Relaxed structures: Sc2InAlN4

A uniaxial stress strained Sc2InAlN4 along [100]. Positive strain is tensile. Indices refer to the conventional cell of the ordered crystal (P2/m). The atoms and the rest of the lattice relaxed, so that the only stress is the imposed one.

Sc2InAlN4 (P2/m), +1.2% uniaxial strain along [100], relaxed in r2SCAN (VASP):
{"group": "P2/m", "cell": {"a": 5.447, "b": 3.157, "c": 5.496, "beta": 110.09}, "sites": [["Al", "1g", 0.5, 0, 0.5], ["In", "1e", 0.5, 0.5, 0], ["N", "2m", 0.2517, 0, 0.7349], ["N", "2n", 0.2587, 0.5, 0.2666], ["Sc", "1a", 0, 0, 0], ["Sc", "1f", 0, 0.5, 0.5]]}

Sc2InAlN4 (P2/m), +1.2% uniaxial strain along [100], relaxed in PBEsol (Quantum ESPRESSO):
{"group": "P2/m", "cell": {"a": 5.41, "b": 3.144, "c": 5.471, "beta": 110.14}, "sites": [["Al", "1g", 0.5, 0, 0.5], ["In", "1e", 0.5, 0.5, 0], ["N", "2m", 0.2495, 0, 0.734], ["N", "2n", 0.2565, 0.5, 0.2659], ["Sc", "1a", 0, 0, 0], ["Sc", "1f", 0, 0.5, 0.5]]}

Sc2InAlN4 (P2/m), +2.4% uniaxial strain along [100], relaxed in r2SCAN (VASP):
{"group": "P2/m", "cell": {"a": 5.508, "b": 3.146, "c": 5.512, "beta": 110.69}, "sites": [["Al", "1g", 0.5, 0, 0.5], ["In", "1f", 0, 0.5, 0.5], ["N", "2m", 0.2633, 0, 0.7498], ["N", "2n", 0.268, 0.5, 0.2599], ["Sc", "1a", 0, 0, 0], ["Sc", "1e", 0.5, 0.5, 0]]}

Sc2InAlN4 (P2/m), +2.4% uniaxial strain along [100], relaxed in PBEsol (Quantum ESPRESSO):
{"group": "P2/m", "cell": {"a": 5.474, "b": 3.134, "c": 5.48, "beta": 110.7}, "sites": [["Al", "1g", 0.5, 0, 0.5], ["In", "1e", 0.5, 0.5, 0], ["N", "2m", 0.2483, 0, 0.7355], ["N", "2n", 0.2574, 0.5, 0.2672], ["Sc", "1a", 0, 0, 0], ["Sc", "1f", 0, 0.5, 0.5]]}

Sc2InAlN4 (P2/m), +3.6% uniaxial strain along [100], relaxed in r2SCAN (VASP):
{"group": "P2/m", "cell": {"a": 5.524, "b": 3.135, "c": 5.577, "beta": 111.35}, "sites": [["Al", "1g", 0.5, 0, 0.5], ["In", "1f", 0, 0.5, 0.5], ["N", "2m", 0.2611, 0, 0.7518], ["N", "2n", 0.2697, 0.5, 0.2612], ["Sc", "1a", 0, 0, 0], ["Sc", "1e", 0.5, 0.5, 0]]}

Sc2InAlN4 (P2/m), +3.6% uniaxial strain along [100], relaxed in PBEsol (Quantum ESPRESSO):
{"group": "P2/m", "cell": {"a": 5.493, "b": 3.124, "c": 5.538, "beta": 111.33}, "sites": [["Al", "1g", 0.5, 0, 0.5], ["In", "1f", 0, 0.5, 0.5], ["N", "2m", 0.2626, 0, 0.7533], ["N", "2n", 0.2686, 0.5, 0.2585], ["Sc", "1a", 0, 0, 0], ["Sc", "1e", 0.5, 0.5, 0]]}

Sc2InAlN4 (P2/m), +3.6% uniaxial strain along [100], other dimensions held, relaxed in r2SCAN (VASP):
{"group": "P2/m", "cell": {"a": 5.51, "b": 3.168, "c": 5.576, "beta": 110.2}, "sites": [["Al", "1g", 0.5, 0, 0.5], ["In", "1f", 0, 0.5, 0.5], ["N", "2m", 0.2635, 0, 0.7501], ["N", "2n", 0.2674, 0.5, 0.2598], ["Sc", "1a", 0, 0, 0], ["Sc", "1e", 0.5, 0.5, 0]]}

Sc2InAlN4 (P2/m), +3.6% uniaxial strain along [100], other dimensions held, relaxed in PBEsol (Quantum ESPRESSO):
{"group": "P2/m", "cell": {"a": 5.488, "b": 3.154, "c": 5.538, "beta": 110.29}, "sites": [["Al", "1g", 0.5, 0, 0.5], ["In", "1f", 0, 0.5, 0.5], ["N", "2m", 0.2645, 0, 0.7521], ["N", "2n", 0.2668, 0.5, 0.2575], ["Sc", "1a", 0, 0, 0], ["Sc", "1e", 0.5, 0.5, 0]]}
